Ti2GaB3 (Imm2)

Ti2GaB3 was built from TiB2 (P6/mmm) by replacing 25% of the B by Ga in an ordered pattern.

How was it computed?
The geometry is from r2SCAN (our DFT code, 500 eV cutoff) under symmetry constraints. Single-point runs followed with RPA@r2SCAN (VASP). Values from PBEsol (our DFT code) follow a separate relaxation.

Computing times, on virtual CPUs of a shared AMD EPYC server
Method | k-points | One run
r2SCAN (our DFT code) | 19×19×19 | 2.3 min on 2 CPUs
PBEsol (our DFT code) | 19×19×19 | 2.3 min on 1 CPU
MS0 (VASP) | 19×19×19 | not given
r2SCAN+D3(BJ) (our DFT code) | 19×19×19 | 2.3 min on 1 CPU
RPA@r2SCAN (VASP) | n/a | not given
One run is the wall time to compute the 6-atom cell from scratch, at fixed geometry with those k-points, plus any analysis of its bands, orbitals and charges, which differs between methods. The RPA's time for a cell covers about twenty starts of its program, on the primitive cell and several k-meshes, which count as one run.

The RPA's numerical error is about 5 meV per atom in a crystal with a clear gap and 15 in one without, or at times three times that, so it doesn't resolve smaller differences. The density of states is a broadened average over interpolated bands, and can be 20% or more from the value at the Fermi level itself. The k-mesh alone changes the proportions of a cell here by 10.9%, so axial ratios and single lattice constants are uncertain by about that much.

Where are the atoms?
The crystal is orthorhombic (Imm2). Its primitive cell in POSCAR format:
Ti2GaB3
1.0
3.2032 0 0
1.6016 2.8866 3.3737
-1.6016 -2.8866 3.3737
Ga B Ti
1 3 2
Direct
0.6563 0.5937 0.9063
0.6707 0.0793 0.4207
0.3719 0.3781 0.1219
0.3046 0.9454 0.5546
0.9983 0.0154 0.012
0.9983 0.488 0.4846

What does the calculation predict?
Formation energy (eV/atom): r2SCAN gives −0.607, PBEsol gives −0.615, RPA@r2SCAN gives −0.543
Volume per atom (Å³): r2SCAN gives 10.40, PBEsol gives 10.21
Bulk modulus (GPa): PBEsol gives 202
Density of states within 0.4 eV of E_F (states/eV per atom): r2SCAN gives 0.18, PBEsol gives 0.18

It has no band gap in r2SCAN, and the states at the Fermi level are mainly Ti d.

What is known of its stability?
At 0 K, r2SCAN finds no imaginary vibration at the zone centre.